Relaxed structures: CaCo2SiGe

In CaCo2SiGe, one Si atom in 5 was replaced by Zn, As or Sn. All runs used one cell of 25 atoms, in which the atoms and the lattice relaxed.

Zn substituting for Si in CaCo2SiGe (I4mm), 1 in 5, relaxed in r2SCAN:
{"group": "I4", "cell": {"a": 8.765, "c": 10.086}, "sites": [["Ca", "2a", 0, 0, 0.0006], ["Ca", "8c", 0.1, 0.6993, 0.4998], ["Co", "4b", 0, 0.5, 0.2547], ["Co", "8c", 0.0994, 0.2004, 0.7563], ["Co", "8c", 0.1027, 0.205, 0.2503], ["Ge", "2a", 0, 0, 0.6343], ["Ge", "8c", 0.1001, 0.6999, 0.1316], ["Si", "8c", 0.1007, 0.6995, 0.8626], ["Zn", "2a", 0, 0, 0.3766]]}

Zn substituting for Si in CaCo2SiGe (I4mm), 1 in 5, relaxed in PBEsol:
{"group": "I4", "cell": {"a": 8.708, "c": 10.023}, "sites": [["Ca", "2a", 0, 0, 0.9997], ["Ca", "8c", 0.1001, 0.6993, 0.4999], ["Co", "4b", 0, 0.5, 0.2545], ["Co", "8c", 0.0995, 0.2011, 0.7566], ["Co", "8c", 0.1019, 0.2034, 0.2502], ["Ge", "2a", 0, 0, 0.634], ["Ge", "8c", 0.1002, 0.6996, 0.1292], ["Si", "8c", 0.1014, 0.6991, 0.8643], ["Zn", "2a", 0, 0, 0.3802]]}

Zn substituting for Si in CaCo2SiGe (I4mm), 1 in 5, relaxed in r2SCAN+rVV10:
{"group": "I4", "cell": {"a": 8.741, "c": 10.029}, "sites": [["Ca", "2a", 0, 0, 0.0007], ["Ca", "8c", 0.1, 0.6995, 0.4999], ["Co", "4b", 0, 0.5, 0.2546], ["Co", "8c", 0.0995, 0.2005, 0.7563], ["Co", "8c", 0.1026, 0.2046, 0.2504], ["Ge", "2a", 0, 0, 0.634], ["Ge", "8c", 0.1001, 0.6999, 0.1309], ["Si", "8c", 0.1008, 0.6994, 0.8632], ["Zn", "2a", 0, 0, 0.3772]]}

As substituting for Si in CaCo2SiGe (I4mm), 1 in 5, relaxed in r2SCAN:
{"group": "I4", "cell": {"a": 8.715, "c": 10.152}, "sites": [["As", "2a", 0, 0, 0.3695], ["Ca", "2a", 0, 0, 0.998], ["Ca", "8c", 0.1001, 0.7005, 0.5001], ["Co", "4b", 0, 0.5, 0.2548], ["Co", "8c", 0.1007, 0.2012, 0.2528], ["Co", "8c", 0.1015, 0.2017, 0.7562], ["Ge", "2a", 0, 0, 0.6398], ["Ge", "8c", 0.0997, 0.6992, 0.1281], ["Si", "8c", 0.0995, 0.6992, 0.8644]]}

As substituting for Si in CaCo2SiGe (I4mm), 1 in 5, relaxed in PBEsol:
{"group": "I4", "cell": {"a": 8.669, "c": 10.07}, "sites": [["As", "2a", 0, 0, 0.3712], ["Ca", "2a", 0, 0, 0.9979], ["Ca", "8c", 0.1002, 0.7003, 0.5001], ["Co", "4b", 0, 0.5, 0.2547], ["Co", "8c", 0.1005, 0.2009, 0.2531], ["Co", "8c", 0.1016, 0.2019, 0.7561], ["Ge", "2a", 0, 0, 0.6379], ["Ge", "8c", 0.0996, 0.6994, 0.1265], ["Si", "8c", 0.0995, 0.6992, 0.866]]}

As substituting for Si in CaCo2SiGe (I4mm), 1 in 5, relaxed in r2SCAN+rVV10:
{"group": "I4", "cell": {"a": 8.692, "c": 10.102}, "sites": [["As", "2a", 0, 0, 0.3702], ["Ca", "2a", 0, 0, 0.9981], ["Ca", "8c", 0.1001, 0.7005, 0.5003], ["Co", "4b", 0, 0.5, 0.2547], ["Co", "8c", 0.1006, 0.2011, 0.2528], ["Co", "8c", 0.1015, 0.2018, 0.7561], ["Ge", "2a", 0, 0, 0.6391], ["Ge", "8c", 0.0997, 0.6993, 0.1276], ["Si", "8c", 0.0995, 0.6992, 0.8649]]}

Sn substituting for Si in CaCo2SiGe (I4mm), 1 in 5, relaxed in r2SCAN:
{"group": "I4", "cell": {"a": 8.801, "c": 10.219}, "sites": [["Ca", "2a", 0, 0, 0.9997], ["Ca", "8c", 0.1018, 0.6941, 0.5021], ["Co", "4b", 0, 0.5, 0.2544], ["Co", "8c", 0.1014, 0.2012, 0.7576], ["Co", "8c", 0.1052, 0.2106, 0.2465], ["Ge", "2a", 0, 0, 0.6438], ["Ge", "8c", 0.1013, 0.6983, 0.1293], ["Si", "8c", 0.0988, 0.6993, 0.8635], ["Sn", "2a", 0, 0, 0.375]]}

Sn substituting for Si in CaCo2SiGe (I4mm), 1 in 5, relaxed in PBEsol:
{"group": "I4", "cell": {"a": 8.753, "c": 10.137}, "sites": [["Ca", "2a", 0, 0, 0.9997], ["Ca", "8c", 0.1016, 0.6945, 0.502], ["Co", "4b", 0, 0.5, 0.2543], ["Co", "8c", 0.1016, 0.2019, 0.758], ["Co", "8c", 0.1052, 0.2106, 0.2461], ["Ge", "2a", 0, 0, 0.6438], ["Ge", "8c", 0.1013, 0.698, 0.1273], ["Si", "8c", 0.0989, 0.6991, 0.8656], ["Sn", "2a", 0, 0, 0.3758]]}

Sn substituting for Si in CaCo2SiGe (I4mm), 1 in 5, relaxed in r2SCAN+rVV10:
{"group": "I4", "cell": {"a": 8.775, "c": 10.171}, "sites": [["Ca", "2a", 0, 0, 0.9998], ["Ca", "8c", 0.1017, 0.6944, 0.5022], ["Co", "4b", 0, 0.5, 0.2543], ["Co", "8c", 0.1014, 0.2013, 0.7576], ["Co", "8c", 0.1051, 0.2105, 0.2464], ["Ge", "2a", 0, 0, 0.6436], ["Ge", "8c", 0.1013, 0.6983, 0.1287], ["Si", "8c", 0.0989, 0.6992, 0.8641], ["Sn", "2a", 0, 0, 0.3753]]}
